Relaxed structures: ScNi2

In ScNi2, one Ni atom in 16 was replaced by Al or Ag. All runs used one cell of 24 atoms, in which the atoms and the lattice relaxed.

Al substituting for Ni in ScNi2 (Fd-3m), 1 in 16, relaxed in PBE (VASP):
{"group": "R-3m", "cell": {"a": 9.894, "c": 11.89}, "sites": [["Al", "3a", 0, 0, 0], ["Ni", "9e", 0, 0.5, 0], ["Ni", "18g", 0, 0.249, 0.5], ["Ni", "18h", 0.0849, 0.1698, 0.1649], ["Sc", "6c", 0, 0, 0.3756], ["Sc", "18h", 0.0078, 0.5039, 0.3746]]}

Al substituting for Ni in ScNi2 (Fd-3m), 1 in 16, relaxed in r2SCAN (VASP):
{"group": "R-3m", "cell": {"a": 9.815, "c": 11.78}, "sites": [["Al", "3a", 0, 0, 0], ["Ni", "9e", 0, 0.5, 0], ["Ni", "18g", 0, 0.2489, 0.5], ["Ni", "18h", 0.0851, 0.1701, 0.1649], ["Sc", "6c", 0, 0, 0.3756], ["Sc", "18h", 0.008, 0.504, 0.3747]]}

Ag substituting for Ni in ScNi2 (Fd-3m), 1 in 16, relaxed in PBE (VASP):
{"group": "R-3m", "cell": {"a": 9.848, "c": 12.128}, "sites": [["Ag", "3b", 0, 0, 0.5], ["Ni", "9d", 0, 0.5, 0.5], ["Ni", "18f", 0, 0.2501, 0], ["Ni", "18h", 0.0843, 0.1687, 0.6734], ["Sc", "6c", 0, 0, 0.1221], ["Sc", "18h", 0.0071, 0.5035, 0.8755]]}

Ag substituting for Ni in ScNi2 (Fd-3m), 1 in 16, relaxed in r2SCAN (VASP):
{"group": "R-3m", "cell": {"a": 9.762, "c": 12.019}, "sites": [["Ag", "3b", 0, 0, 0.5], ["Ni", "9d", 0, 0.5, 0.5], ["Ni", "18f", 0, 0.2501, 0], ["Ni", "18h", 0.0844, 0.1688, 0.6733], ["Sc", "6c", 0, 0, 0.122], ["Sc", "18h", 0.0071, 0.5035, 0.8755]]}
